Relaxed structures: SnGe

The crystal structure of SnGe was changed from I-4m2 to wurtzite or NiAs type. The composition was held, and the atoms and the lattice relaxed within each structure's symmetry.

SnGe (I-4m2), unstable to distortion according to a learned potential, relaxed in PBEsol (GPAW):
{"group": "I-4m2", "cell": {"a": 5.426, "c": 3.058}, "sites": [["Ge", "2a", 0, 0, 0], ["Sn", "2c", 0, 0.5, 0.25]]}

SnGe (P63/mmc), relaxed in PBEsol (GPAW):
{"group": "P6_3/mmc", "cell": {"a": 3.842, "c": 7.294}, "sites": [["Ge", "2c", "1/3", "2/3", 0.25], ["Sn", "2a", 0, 0, 0]]}
